Computed properties of Hf3Ag2AuZn6 (Immm)

Hf3Ag2AuZn6 was built from ZrAgZn2 (Fm-3m) by replacing Zr by Hf, then replacing 33.3% of the Ag by Au in an ordered pattern.

Method
The DFT code relaxed the cell in PBEsol, with the DFT code's soft PAW datasets, plane waves to 420 eV, Gaussian smearing of 0.1 eV. A copy was also relaxed with the hybrid HSE06 and the machine-learned potential PET-OMat-S.

Computing times, on virtual CPUs of a shared AMD EPYC server
Method | k-points | One run
PBEsol | 7×7×7 | 93 s on 1 CPU
r2SCAN | 7×7×7 | 80 s on 1 CPU
HSE06 | 7×7×7 | 57 s on 16 CPUs
PET-OMat-S | n/a | under 1 s on 1 CPU
One run is the wall time to compute the 12-atom cell from scratch, at fixed geometry with those k-points, plus any analysis of its bands, orbitals and charges, which differs between methods.

HSE06 tends to make a metal's bands too wide and its moments too large, so a GGA is often nearer to measurement. The density of states is a broadened average over interpolated bands, and can be 20% or more from the value at the Fermi level itself.

Structure
Orthorhombic, Immm (No. 71), with a = 4.484 Å, b = 6.355 Å, c = 13.458 Å
Zn 4h (0, 0.246, 1/2), 8l (0, 0.252, 0.1662)
Hf 2a (0, 0, 0), 4i (0, 0, 0.3303)
Au 2d (0, 1/2, 0)
Ag 4j (1/2, 0, 0.1643)

Properties
Property | PBEsol | HSE06 | PET-OMat-S
Formation energy (eV/atom) | −0.147 | −0.097 | −0.134
Volume per atom (Å³) | 15.98 | 16.66 | 16.78
Bulk modulus (GPa) | 128 | 113 | 109
Density of states within 0.4 eV of E_F (states/eV per atom) | 0.42 | 0.34 | n/a
Shear modulus (GPa) | 38 | 38 | 35
Debye temperature from elasticity (K) | 240 | 241 | 232

It has no band gap in PBEsol. It has none in HSE06 either.

Stability
At 0 K, PBEsol finds no imaginary vibration at the zone centre.